Relaxed structures: Sr2RuRhGe2

One point defect at a time was put into Sr2RuRhGe2: Rh-on-Ge antisite; Sr vacancy; Ru vacancy. The perfect cell has 24 atoms. Its lattice was held, and the atoms relaxed.

Sr2RuRhGe2 (P-4m2), relaxed in r2SCAN:
{"group": "P-4m2", "cell": {"a": 4.305, "c": 7.507}, "sites": [["Ge", "2g", 0, 0.5, 0.8334], ["Rh", "1b", 0.5, 0.5, 0], ["Ru", "1a", 0, 0, 0], ["Sr", "2g", 0, 0.5, 0.3141]]}

Sr2RuRhGe2 (P-4m2), relaxed in r2SCAN+D3(BJ)-ATM:
{"group": "P-4m2", "cell": {"a": 4.298, "c": 7.358}, "sites": [["Ge", "2g", 0, 0.5, 0.8294], ["Rh", "1b", 0.5, 0.5, 0], ["Ru", "1a", 0, 0, 0], ["Sr", "2g", 0, 0.5, 0.3179]]}

A neutral Rh-on-Ge antisite in Sr2RuRhGe2 (P-4m2), 24-atom cell, relaxed in r2SCAN:
24
Lattice="0 8.6094 0 -8.6094 0 0 4.3047 4.3047 7.5066" pbc="T T T"
Ru 0 0.016 0.025
Rh -6.46 2.152 0.017
Rh -2.149 2.152 0.017
Ru -4.305 4.317 0.006
Ru 0 4.289 0.025
Rh -6.454 6.457 0.04
Rh -2.156 6.457 0.04
Ru -4.305 8.597 0.006
Ge -6.441 4.312 1.231
Ge -2.168 4.312 1.231
Ge -6.441 8.602 1.231
Ge -2.168 8.602 1.231
Sr -4.305 2.152 2.346
Sr -4.305 6.457 2.338
Sr 0 6.457 2.35
Sr 0 2.152 2.464
Sr -2.083 4.219 5.176
Sr 2.083 4.219 5.176
Sr -2.083 8.695 5.176
Sr 2.083 8.695 5.176
Rh 0 10.762 5.82
Ge -4.305 6.457 6.304
Ge 0 6.457 6.299
Ge -4.305 10.762 6.328

A neutral Rh-on-Ge antisite in Sr2RuRhGe2 (P-4m2), 24-atom cell, relaxed in PBEsol:
24
Lattice="0 8.5272 0 -8.5272 0 0 4.2636 4.2636 7.4424" pbc="T T T"
Rh -6.398 2.132 0.023
Rh -2.129 2.132 0.023
Ru 0 4.249 0.033
Rh -6.374 6.395 0.026
Rh -2.153 6.395 0.026
Ru 0 8.542 0.033
Ge -6.377 4.272 1.245
Ge -2.15 4.272 1.245
Ge -6.377 8.519 1.245
Ge -2.15 8.519 1.245
Sr -4.264 2.132 2.345
Sr -4.264 6.395 2.339
Sr 0 6.395 2.345
Sr 0 2.132 2.456
Sr -2.073 4.188 5.111
Sr 2.073 4.188 5.111
Sr -2.073 8.603 5.111
Sr 2.073 8.603 5.111
Rh 0 10.659 5.772
Ge -4.264 6.395 6.227
Ge 0 6.395 6.227
Ge -4.264 10.659 6.255
Ru 0 8.559 7.434
Ru 0 12.759 7.434

A neutral Rh-on-Ge antisite in Sr2RuRhGe2 (P-4m2), 24-atom cell, relaxed in r2SCAN+D3(BJ)-ATM:
24
Lattice="0 8.5957 0 -8.5957 0 0 4.2979 4.2979 7.3583" pbc="T T T"
Ru 0 0.015 0.021
Rh -6.449 2.149 0.014
Rh -2.146 2.149 0.014
Ru -4.298 4.304 0.01
Ru 0 4.283 0.021
Rh -6.449 6.447 0.043
Rh -2.147 6.447 0.043
Ru -4.298 8.589 0.01
Ge -6.432 4.305 1.235
Ge -2.164 4.305 1.235
Ge -6.432 8.588 1.235
Ge -2.164 8.588 1.235
Sr -4.298 2.149 2.334
Sr -4.298 6.447 2.328
Sr 0 6.447 2.334
Sr 0 2.149 2.428
Sr -2.08 4.214 5.046
Sr 2.08 4.214 5.046
Sr -2.08 8.68 5.046
Sr 2.08 8.68 5.046
Rh 0 10.745 5.688
Ge -4.298 6.447 6.147
Ge 0 6.447 6.142
Ge -4.298 10.745 6.168

A neutral Sr vacancy in Sr2RuRhGe2 (P-4m2), 24-atom cell, relaxed in r2SCAN:
23
Lattice="0 8.6094 0 -8.6094 0 0 4.3047 4.3047 7.5066" pbc="T T T"
Ru 0 0.015 0.001
Ru -4.305 4.304 0.019
Ru 0 4.289 0.001
Rh -6.465 6.457 0.013
Rh -2.145 6.457 0.013
Ru -4.305 8.61 0.019
Ge -6.484 4.284 1.245
Ge -2.126 4.284 1.245
Ge -6.484 8.63 1.245
Ge -2.126 8.63 1.245
Sr -4.305 2.152 2.328
Sr 0 6.457 2.337
Sr -4.305 6.457 2.352
Sr -2.11 4.264 5.127
Sr 2.11 4.264 5.127
Sr -2.11 8.65 5.127
Sr 2.11 8.65 5.127
Ge -4.305 10.762 6.246
Ge -4.305 6.457 6.261
Ge 0 6.457 6.282
Ge 0 10.762 6.321
Rh -2.17 6.457 7.504
Rh 2.17 6.457 7.504

A neutral Sr vacancy in Sr2RuRhGe2 (P-4m2), 24-atom cell, relaxed in PBEsol:
23
Lattice="0 8.5272 0 -8.5272 0 0 4.2636 4.2636 7.4424" pbc="T T T"
Ru -4.264 4.264 0.021
Rh -6.402 6.395 0.015
Rh -2.125 6.395 0.015
Ru -4.264 8.527 0.021
Ge -6.424 4.241 1.255
Ge -2.103 4.241 1.255
Ge -6.424 8.55 1.255
Ge -2.103 8.55 1.255
Sr -4.264 2.132 2.322
Sr 0 6.395 2.333
Sr -4.264 6.395 2.354
Sr -2.094 4.226 5.07
Sr 2.094 4.226 5.07
Sr -2.094 8.564 5.07
Sr 2.094 8.564 5.07
Ge -4.264 6.395 6.179
Ge 0 6.395 6.213
Ge -4.264 10.659 6.178
Ge 0 10.659 6.245
Ru -4.264 4.281 7.44
Rh -2.153 6.395 7.438
Rh 2.153 6.395 7.438
Ru -4.264 8.51 7.44

A neutral Sr vacancy in Sr2RuRhGe2 (P-4m2), 24-atom cell, relaxed in r2SCAN+D3(BJ)-ATM:
23
Lattice="0 8.5957 0 -8.5957 0 0 4.2979 4.2979 7.3583" pbc="T T T"
Ru 0 0.018 0
Ru -4.298 4.296 0.026
Ru 0 4.28 0
Rh -6.457 6.447 0.02
Rh -2.139 6.447 0.02
Ru -4.298 8.598 0.026
Ge -6.477 4.273 1.252
Ge -2.118 4.273 1.252
Ge -6.477 8.621 1.252
Ge -2.118 8.621 1.252
Sr -4.298 2.149 2.31
Sr -4.298 6.447 2.338
Sr 0 6.447 2.32
Sr -2.096 4.248 4.992
Sr 2.096 4.248 4.992
Sr -2.096 8.646 4.992
Sr 2.096 8.646 4.992
Ge -4.298 6.447 6.102
Ge 0 6.447 6.132
Ge -4.298 10.745 6.095
Ge 0 10.745 6.182
Rh -2.169 6.447 7.355
Rh 2.169 6.447 7.355

A neutral Ru vacancy in Sr2RuRhGe2 (P-4m2), 24-atom cell, relaxed in r2SCAN:
{"group": "I-4m2", "cell": {"a": 8.609, "c": 15.013}, "sites": [["Ge", "8i", 0, 0.2471, 0.4134], ["Ge", "8i", 0, 0.2492, 0.9251], ["Rh", "8g", 0.2451, 0.2451, 0.5], ["Ru", "2b", 0, 0, 0.5], ["Ru", "4f", 0, 0.5, 0.001], ["Sr", "8i", 0, 0.2421, 0.1526], ["Sr", "8i", 0, 0.2522, 0.6574]]}

A neutral Ru vacancy in Sr2RuRhGe2 (P-4m2), 24-atom cell, relaxed in PBEsol:
{"group": "I-4m2", "cell": {"a": 8.527, "c": 14.885}, "sites": [["Ge", "8i", 0, 0.2453, 0.9262], ["Ge", "8i", 0, 0.2471, 0.4115], ["Rh", "8g", 0.2444, 0.2444, 0.5], ["Ru", "2b", 0, 0, 0.5], ["Ru", "4f", 0, 0.5, 0.0016], ["Sr", "8i", 0, 0.243, 0.155], ["Sr", "8i", 0, 0.2537, 0.6579]]}

A neutral Ru vacancy in Sr2RuRhGe2 (P-4m2), 24-atom cell, relaxed in r2SCAN+D3(BJ)-ATM:
{"group": "I-4m2", "cell": {"a": 8.596, "c": 14.717}, "sites": [["Ge", "8i", 0, 0.2474, 0.4114], ["Ge", "8i", 0, 0.2494, 0.923], ["Rh", "8g", 0.2451, 0.2451, 0.5], ["Ru", "2b", 0, 0, 0.5], ["Ru", "4f", 0, 0.5, 0.0005], ["Sr", "8i", 0, 0.2421, 0.1544], ["Sr", "8i", 0, 0.2517, 0.6596]]}
